Relaxed structures: InGa2AlO6

In InGa2AlO6, every O atom was replaced by S or Se. Each began in the structure of InGa2AlO6, and the atoms and the lattice relaxed within its symmetry.

InGa2AlS6 (R3), relaxed in PBEsol:
{"group": "R3", "cell": {"a": 6.21, "c": 16.758}, "sites": [["Al", "3a", 0, 0, 0.6537], ["Ga", "3a", 0, 0, 0.1428], ["Ga", "3a", 0, 0, 0.3499], ["In", "3a", 0, 0, 0.8616], ["S", "9b", 0.0027, 0.6954, 0.7466], ["S", "9b", 0.0234, 0.3867, 0.9174]]}

InGa2AlSe6 (R3), relaxed in PBEsol:
{"group": "R3", "cell": {"a": 6.561, "c": 17.708}, "sites": [["Al", "3a", 0, 0, 0.3461], ["Ga", "3a", 0, 0, 0.6512], ["Ga", "3a", 0, 0, 0.8584], ["In", "3a", 0, 0, 0.1382], ["Se", "9b", 0.0289, 0.6668, 0.9192], ["Se", "9b", 0.053, 0.3574, 0.4161]]}
